NbNiCuAl (P63mc)

NbNiCuAl was modelled from ZrNiCuAl (P63mc) by replacing Zr by Nb.

We optimised the atoms and lattice with plane-wave r2SCAN, keeping the symmetry. For comparison we relaxed it with the hybrid HSE06.

Computing times, on virtual CPUs of a shared AMD EPYC server
Method | k-points | One run
r2SCAN | 10×10×4 | 70 s on 1 CPU
r2SCAN+rVV10 | 10×10×4 | 42 s on 1 CPU
HSE06 | 8×8×3 | 45 s on 4 CPUs
HISS | 8×8×3 | 44 s on 4 CPUs
One run is the wall time to compute the 8-atom cell from scratch, at fixed geometry with those k-points, plus any analysis of its bands, orbitals and charges, which differs between methods.

The properties listed below are for a state with no moment on Ni. The resistivity is only the part that phonons cause in a perfect, ordered crystal, by the Boltzmann equation with harmonic phonons and no thermal expansion. In tests, half of 74 compounds measured 1.1 to 2 times r2SCAN's value, or 1.2 to 2.1 times PBEsol's, in part from their defects. A quarter measured more, carbides often several times as much, and a few about a third less than was computed. With a mean free path under about 3 nm a real metal's resistivity begins to saturate. That is left out, and may be why PBEsol puts titanium's and vanadium's about 25% high. Vanadium's is 60% high in r2SCAN, which makes its coupling too strong. The mean over directions is the inverse of the mean conductivity, and is near a polycrystal's value. HSE06 tends to make a metal's bands too wide and its moments too large, so a GGA is often nearer to measurement.

Formation energy (eV/atom): r2SCAN gives −0.304, HSE06 gives −0.278
Volume per atom (Å³): r2SCAN gives 13.78, HSE06 gives 13.77
Resistivity from phonons at 300 K (mean over directions), in μΩ cm: r2SCAN gives 75.5

It has no band gap in r2SCAN, and the states at the Fermi level are mainly Nb d and Ni d. It has none in HSE06 or HISS either.

At 0 K, r2SCAN finds no imaginary vibration in a supercell of 256 atoms.

The crystal is hexagonal (P63mc). Its primitive cell in fractional coordinates:
a, b, c = 4.073, 4.073, 7.675 Å; α, β, γ = 90°, 90°, 120°
Al 0 0 0.2619
Al 0 0 0.7619
Ni 0.3333 0.6667 0.3379
Ni 0.6667 0.3333 0.8379
Cu 0.3333 0.6667 0.662
Cu 0.6667 0.3333 0.162
Nb 0.3333 0.6667 0
Nb 0.6667 0.3333 0.5